Relaxed structures: AsTe

Biaxial strain was applied to AsTe in the (111) plane. Positive strain is tensile. The atoms and the rest of the lattice relaxed, so that the only stress is the imposed one.

AsTe (Fm-3m), -1% biaxial strain in the (111) plane, relaxed in PBEsol (GPAW):
{"group": "R-3m", "cell": {"a": 4.086, "c": 10.263}, "sites": [["As", "3a", 0, 0, 0], ["Te", "3b", 0, 0, 0.5]]}

AsTe (Fm-3m), -0.5% biaxial strain in the (111) plane, relaxed in PBEsol (GPAW):
{"group": "R-3m", "cell": {"a": 4.106, "c": 10.191}, "sites": [["As", "3a", 0, 0, 0], ["Te", "3b", 0, 0, 0.5]]}

AsTe (Fm-3m), +0.5% biaxial strain in the (111) plane, relaxed in PBEsol (GPAW):
{"group": "R-3m", "cell": {"a": 4.148, "c": 10.029}, "sites": [["As", "3a", 0, 0, 0], ["Te", "3b", 0, 0, 0.5]]}

AsTe (Fm-3m), +1% biaxial strain in the (111) plane, relaxed in PBEsol (GPAW):
{"group": "R-3m", "cell": {"a": 4.168, "c": 9.958}, "sites": [["As", "3a", 0, 0, 0], ["Te", "3b", 0, 0, 0.5]]}

AsTe (Fm-3m), +1% biaxial strain in the (111) plane, other dimensions held, relaxed in PBEsol (GPAW):
{"group": "R-3m", "cell": {"a": 4.168, "c": 10.109}, "sites": [["As", "3a", 0, 0, 0], ["Te", "3b", 0, 0, 0.5]]}
